Trigonal SrPbCl4 from first principles

The starting structure is that of SrF2 (Fm-3m), with half of the Sr replaced by Pb and F replaced by Cl in one ordered arrangement.

Method
PBE: plane-wave DFT (our DFT code), gave the structure
HSE06@PBE: hybrid DFT (GPAW), at the PBE geometry
PET-MAD-S 1.6: machine-learned potential, relaxed for itself
r2SCAN: meta-GGA DFT (VASP), at the PBE geometry

Computing times, on virtual CPUs of a shared Intel Xeon (Granite Rapids) server
Method | k-points | One run
PBE (our DFT code) | 6×6×6 | 15 s on 1 CPU
r2SCAN (VASP) | 6×6×6 | not given
HSE06@PBE (GPAW) | 4×4×4 | not given
PET-MAD-S 1.6 | n/a | under 1 s on 1 CPU
One run is the wall time to compute the 6-atom cell from scratch, at fixed geometry with those k-points, plus any analysis of its bands, orbitals and charges, which differs between methods.

Spin-orbit coupling is left out of the properties listed below, though the crystal holds Pb.

Structure
The crystal is trigonal (R-3m). Its primitive cell in POSCAR format:
SrPbCl4
1.0
2.496 4.3232 0
-4.992 0 0
2.496 -1.4411 8.1236
Cl Sr Pb
4 1 1
Direct
0.8747 0.7494 0.6241
0.6249 0.2497 0.8746
0.3751 0.7503 0.1254
0.1253 0.2506 0.3759
0.5 0 0.5
0 0 0

Sr has 8 Cl at 3.04 to 3.05 Å; Pb has 8 Cl at 3.05 to 3.06 Å.

Properties
Property | Method and value
Band gap (eV) | PBE gives 4.15, HSE06@PBE gives 5.24, r2SCAN gives 4.60
Formation energy (eV/atom) | PBE gives −1.873, PET-MAD-S 1.6 gives −2.143
Volume per atom (Å³) | PBE gives 29.22, PET-MAD-S 1.6 gives 28.59
Bulk modulus (GPa) | PBE gives 35, PET-MAD-S 1.6 gives 41
Harmonic-mean electron mass (m_e) | PBE gives 0.775, r2SCAN gives 0.779
Mean electronic permittivity | PBE gives 3.67
Shear modulus (GPa) | PBE gives 12, PET-MAD-S 1.6 gives 14

In PBE the gap is direct.

Stability
At 0 K, PBE finds no imaginary vibration at the zone centre.